SiGeS2Se2 (C2/m)

This crystal was modelled from SiSSe (C2/m) by making a 1 + 1 superlattice of Si and Ge (001) planes (on the ordered crystal's own axes).

Method
r2SCAN+D3(BJ): meta-GGA DFT (VASP), gave the structure
HSE06+D3: hybrid DFT (VASP), relaxed for itself
rev-vdW-DF2: plane-wave DFT (VASP), relaxed for itself

Computing times, on virtual CPUs of a shared Intel Xeon server
Method | k-points | One run
r2SCAN+D3(BJ) (VASP) | 5×5×5 | not given
r2SCAN+D3(BJ) (GPAW) | 5×5×5 | 8.5 min on 8 CPUs
rev-vdW-DF2 (VASP) | 5×5×5 | not given
SCAN+rVV10 (VASP) | 5×5×5 | not given
GLLB-SC (GPAW) | 5×5×5 | 8.2 min on 2 CPUs
HSE06+D3 (VASP) | 3×3×3 | not given
M06-SX (VASP) | 3×3×3 | not given
One run is the wall time to compute the 12-atom cell from scratch, at fixed geometry with those k-points, plus any analysis of its bands, orbitals and charges, which differs between methods. Semilocal runs correct the energies, forces and stresses of HSE06+D3 (VASP) for a coarse k-mesh, and a single run's time leaves them out.

The formation energy's elemental references include the S8 molecule. HSE06+D3 (VASP): In tests on layered crystals, this functional mostly had a layer's own lattice within 1%, but put the layers 2 to 3% too far apart. The HSE06+D3 k-mesh is coarse, which can put its gap about 0.05 eV off.

Properties
Band gap (eV): r2SCAN+D3(BJ) gives 1.82, HSE06+D3 gives 2.84, rev-vdW-DF2 gives 1.24
Formation energy (eV/atom): r2SCAN+D3(BJ) gives −0.492, rev-vdW-DF2 gives −0.407
Volume per atom (Å³): r2SCAN+D3(BJ) gives 26.83, HSE06+D3 gives 28.90, rev-vdW-DF2 gives 26.68
Harmonic-mean electron mass (m_e): r2SCAN+D3(BJ) gives 0.805, rev-vdW-DF2 gives 0.726
Harmonic-mean hole mass (m_e): r2SCAN+D3(BJ) gives 1.44, rev-vdW-DF2 gives 1.36

In r2SCAN+D3(BJ) the gap is indirect; the valence edge is mainly Se p and S p; the conduction edge is mainly Ge s, S p and Se p.

Stability
At 0 K, the machine-learned potential PET-OMat-S+D3(BJ) finds almost no stiffness against one strain.

Structure
data_SiGeS2Se2
_symmetry_space_group_name_H-M 'C2/m'
_symmetry_Int_Tables_number 12
_cell_length_a 11.094
_cell_length_b 5.832
_cell_length_c 11.007
_cell_angle_alpha 90
_cell_angle_beta 115.27
_cell_angle_gamma 90
loop_
_atom_site_label
_atom_site_fract_x
_atom_site_fract_y
_atom_site_fract_z
Ge1 0 0.2459 0
Si1 0 0.2569 0.5
S1 0.0441 0 0.168
S2 0.4593 0 0.3412
Se1 0.6791 0 0.0461
Se2 0.1695 0 0.5447